Crystal record: CaPbCu2As2F2 (Imma)

CaPbCu2As2F2 was modelled from SrCuAsF (P4/nmm) by replacing Sr by Ca, then replacing 50% of the Ca by Pb in an ordered pattern.

Our DFT code relaxed the cell in r2SCAN, with our DFT code's soft PAW datasets, plane waves to 500 eV, Gaussian smearing of 0.1 eV. A copy was also relaxed with the hybrid HSE06 (our DFT code) and PBEsol (our DFT code).

Computing times, on virtual CPUs of a shared AMD EPYC server
Method | k-points | One run
r2SCAN (our DFT code) | 6×6×6 | 1.8 min on 2 CPUs
r2SCAN (GPAW) | 6×6×6 | not given
PBEsol (our DFT code) | 6×6×6 | 92 s on 1 CPU
MS-PBEl (VASP) | 6×6×6 | not given
r2SCAN+SOC (our DFT code) | 6×6×6 | 3.2 min on 6 CPUs
HSE06 (our DFT code) | 6×6×6 | 76 s on 16 CPUs
One run is the wall time to compute the 16-atom cell from scratch, at fixed geometry with those k-points, plus any analysis of its bands, orbitals and charges, which differs between methods.

HSE06 tends to make a metal's bands too wide and its moments too large, so a GGA is often nearer to measurement. The density of states is a broadened average over interpolated bands, and can be 20% or more from the value at the Fermi level itself.

Method | Formation energy (eV/atom) | Volume per atom (Å³) | Density of states within 0.4 eV of E_F (states/eV per atom)
r2SCAN | −1.428 | 17.49 | 0.37
HSE06 | −1.328 | 17.72 | 0.30
PBEsol | −1.290 | 17.08 | 0.37

It has no band gap in r2SCAN, and the states at the Fermi level are mainly As p and Cu d. It has none in HSE06 either.

At 0 K, PBEsol finds no imaginary vibration at the zone centre.

The crystal is orthorhombic (Imma). Its primitive cell in extended XYZ format, in Å:
16
Lattice="-3.9018 3.9018 0 -3.9503 -3.9503 0 3.926 0.0242 9.0762" pbc="T T T"
F -0.047 0.047 4.538
F -3.879 -0.071 4.538
F -2.022 -1.928 4.538
F -1.904 1.904 4.538
Cu -0.042 -0.042 0
Cu -3.884 0.018 0
Cu -1.933 -1.933 0
Cu -1.993 1.909 0
As 1.963 0.012 7.569
As -1.963 -0.012 7.667
As -3.938 -1.987 1.409
As -3.914 1.939 1.507
Pb -5.889 -0.036 2.87
Pb -0.012 -1.963 6.206
Ca -1.963 -0.012 3.322
Ca 0.012 1.963 5.754